Crystal record: Ba4Al6O12Te (I-43m)

This crystal was modelled from Sr4Al6O12Te (I-43m) by replacing Sr by Ba.

VASP relaxed the cell in HSE06, with PBE PAW potentials (O, Al, Te_GW, Ba_sv_GW), a 520 eV cutoff, Gaussian smearing of 0.02 eV, 25% exact exchange screened at 0.2 1/Å, and energies, forces and stresses corrected to twice the k-points along each axis by r2SCAN's change. A copy was also relaxed with r2SCAN (VASP).

Computing times, on virtual CPUs of a shared Intel Xeon server
Method | k-points | One run
HSE06 (VASP) | 2×2×2 | 5.6 min on 12 CPUs
r2SCAN (VASP) | 3×3×3 | 5 min on 2 CPUs
mBJ (VASP) | 3×3×3 | 8.1 min on 2 CPUs
rMS-RPBEl (VASP) | 3×3×3 | 4.6 min on 2 CPUs
PBEsol0 (VASP) | 2×2×2 | 3.1 min on 16 CPUs
One run is the wall time to compute the 23-atom cell from scratch, at fixed geometry with those k-points, plus any analysis of its bands, orbitals and charges, which differs between methods. Semilocal runs correct the energies, forces and stresses of HSE06 (VASP) for a coarse k-mesh, and a single run's time leaves them out.

Spin-orbit coupling is left out of the properties listed below, though the crystal holds Te. The HSE06 k-mesh is coarse, which can put its gap about 0.05 eV off.

The crystal is cubic (I-43m). Its primitive cell in POSCAR format:
Ba4Al6O12Te
1.0
-4.7986 4.7986 4.7986
4.7986 -4.7986 4.7986
4.7986 4.7986 -4.7986
O Al Ba Te
12 6 4 1
Direct
0.3094 0.6712 0.6712
0 0.6382 0.3288
0.6906 0.3618 0.3618
0 0.3288 0.6382
0.6382 0.3288 0
0.6712 0.6712 0.3094
0.3288 0.6382 0
0.3618 0.3618 0.6906
0.6382 0 0.3288
0.3618 0.6906 0.3618
0.3288 0 0.6382
0.6712 0.3094 0.6712
0.75 0.25 0.5
0.25 0.5 0.75
0.25 0.75 0.5
0.75 0.5 0.25
0.5 0.25 0.75
0.5 0.75 0.25
0.4204 0 0
0 0.4204 0
0.5796 0.5796 0.5796
0 0 0.4204
0 0 0

Property | HSE06 | r2SCAN
Band gap (eV) | 3.74 | 3.26
Formation energy (eV/atom) | −3.143 | −3.289
Volume per atom (Å³) | 19.22 | 19.26

In HSE06 the gap is direct; the valence edge is mainly Te p; the conduction edge is mainly O s and Te s. mBJ in the program VASP disagrees on the band gap, giving 4.84 eV.

At 0 K, the machine-learned potential MACE-MPA-0 finds no imaginary vibration at the zone centre.